Relaxed structures: Ta2Co

In Ta2Co, a fraction x of the Ta atoms was replaced by V. Every composition used one cell of 6 atoms with 4 of these sites, and the atoms and the lattice relaxed.

Ta2Co (I4/mcm), relaxed in SOGGA11 (VASP):
{"group": "I4/mcm", "cell": {"a": 6.175, "c": 5.027}, "sites": [["Co", "4a", 0, 0, 0.25], ["Ta", "8h", 0.161, 0.339, 0.5]]}

Ta2Co (I4/mcm), relaxed in HSEsol (our DFT code):
{"group": "I4/mcm", "cell": {"a": 6.001, "c": 4.967}, "sites": [["Co", "4a", 0, 0, 0.25], ["Ta", "8h", 0.1623, 0.3377, 0]]}

Ta3VCo2 (Fmm2), relaxed in PBEsol (our DFT code):
{"group": "Fmm2", "cell": {"a": 4.857, "b": 8.434, "c": 8.439}, "sites": [["Co", "8b", 0.25, 0.25, 0.2518], ["Ta", "4a", 0, 0, 0.6579], ["Ta", "8c", 0, 0.1603, 0.0003], ["V", "4a", 0, 0, 0.338]]}

Ta3VCo2 (Fmm2), relaxed in SOGGA11 (VASP):
{"group": "Fmm2", "cell": {"a": 4.97, "b": 8.642, "c": 8.586}, "sites": [["Co", "8b", 0.25, 0.25, 0.2487], ["Ta", "4a", 0, 0, 0.3416], ["Ta", "8c", 0, 0.1604, 0.9997], ["V", "4a", 0, 0, 0.6618]]}

Ta3VCo2 (Fmm2), relaxed in HSEsol (our DFT code):
{"group": "Fmm2", "cell": {"a": 4.911, "b": 8.361, "c": 8.304}, "sites": [["Co", "8b", 0.25, 0.25, 0.2465], ["Ta", "4a", 0, 0, 0.3437], ["Ta", "8c", 0, 0.1605, 0.9983], ["V", "4a", 0, 0, 0.6667]]}

Ta3VCo2 (Fmm2), relaxed in HSE06 (our DFT code):
{"group": "Fmm2", "cell": {"a": 4.953, "b": 8.45, "c": 8.341}, "sites": [["Co", "8b", 0.25, 0.25, 0.2463], ["Ta", "4a", 0, 0, 0.344], ["Ta", "8c", 0, 0.1605, 0.9979], ["V", "4a", 0, 0, 0.6675]]}

TaVCo (Ima2), relaxed in PBEsol (our DFT code):
{"group": "Ima2", "cell": {"a": 4.791, "b": 5.88, "c": 5.834}, "sites": [["Co", "4a", 0, 0, 0.2436], ["Ta", "4b", 0.25, 0.6546, 0.0945], ["V", "4b", 0.25, 0.1648, 0.9119]]}

TaVCo (Ima2), relaxed in SOGGA11 (VASP):
{"group": "Ima2", "cell": {"a": 4.911, "b": 6.012, "c": 5.977}, "sites": [["Co", "4a", 0, 0, 0.245], ["Ta", "4b", 0.25, 0.6555, 0.0933], ["V", "4b", 0.25, 0.1641, 0.9116]]}

TaVCo (Ima2), relaxed in HSEsol (our DFT code):
{"group": "Ima2", "cell": {"a": 4.85, "b": 5.853, "c": 5.688}, "sites": [["Co", "4a", 0, 0, 0.2381], ["Ta", "4b", 0.25, 0.6501, 0.0969], ["V", "4b", 0.25, 0.1725, 0.915]]}

TaV3Co2 (Fmm2), relaxed in PBEsol (our DFT code):
{"group": "Fmm2", "cell": {"a": 4.732, "b": 8.212, "c": 8.004}, "sites": [["Co", "8b", 0.25, 0.25, 0.2452], ["Ta", "4a", 0, 0, 0.8472], ["V", "4a", 0, 0, 0.1666], ["V", "8c", 0, 0.156, 0.498]]}

TaV3Co2 (Fmm2), relaxed in SOGGA11 (VASP):
{"group": "Fmm2", "cell": {"a": 4.858, "b": 8.38, "c": 8.276}, "sites": [["Co", "8b", 0.25, 0.25, 0.2461], ["Ta", "4a", 0, 0, 0.8456], ["V", "4a", 0, 0, 0.1659], ["V", "8c", 0, 0.1564, 0.4982]]}

TaV3Co2 (Fmm2), relaxed in HSEsol (our DFT code):
{"group": "Fmm2", "cell": {"a": 4.774, "b": 8.065, "c": 7.889}, "sites": [["Co", "8b", 0.25, 0.25, 0.2425], ["Ta", "4a", 0, 0, 0.851], ["V", "4a", 0, 0, 0.1715], ["V", "8c", 0, 0.1553, 0.4962]]}

TaV3Co2 (Fmm2), relaxed in HSE06 (our DFT code):
{"group": "Fmm2", "cell": {"a": 4.841, "b": 8.008, "c": 8.047}, "sites": [["Co", "8b", 0.25, 0.25, 0.2611], ["Ta", "4a", 0, 0, 0.6455], ["V", "4a", 0, 0, 0.3221], ["V", "8c", 0, 0.1539, 0.0051]]}

V2Co (I4/mcm), relaxed in SOGGA11 (VASP):
{"group": "I4/mcm", "cell": {"a": 5.782, "c": 4.789}, "sites": [["Co", "4a", 0, 0, 0.25], ["V", "8h", 0.157, 0.343, 0]]}

V2Co (I4/mcm), relaxed in HSEsol (our DFT code):
{"group": "I4/mcm", "cell": {"a": 5.51, "c": 4.69}, "sites": [["Co", "4a", 0, 0, 0.25], ["V", "8h", 0.1556, 0.3444, 0]]}
